Relaxed structures: TaVS5

Hydrostatic pressure was applied to TaVS5. The atoms and the lattice relaxed at each pressure.

TaVS5 (I4mm), at 1 GPa, relaxed in PBE (GPAW):
{"group": "I4mm", "cell": {"a": 6.316, "c": 11.018}, "sites": [["S", "2a", 0, 0, 0.9949], ["S", "8c", 0.2451, 0.2451, 0.752], ["Ta", "2a", 0, 0, 0.1994], ["V", "2a", 0, 0, 0.7977]]}

TaVS5 (I4mm), at 2 GPa, relaxed in PBE (GPAW):
{"group": "I4mm", "cell": {"a": 6.308, "c": 10.838}, "sites": [["S", "2a", 0, 0, 0.9948], ["S", "8c", 0.2449, 0.2449, 0.752], ["Ta", "2a", 0, 0, 0.2015], ["V", "2a", 0, 0, 0.7959]]}

TaVS5 (I4mm), at 3 GPa, relaxed in PBE (GPAW):
{"group": "I4mm", "cell": {"a": 6.306, "c": 10.637}, "sites": [["S", "2a", 0, 0, 0.9948], ["S", "8c", 0.2446, 0.2446, 0.7518], ["Ta", "2a", 0, 0, 0.2043], ["V", "2a", 0, 0, 0.7937]]}
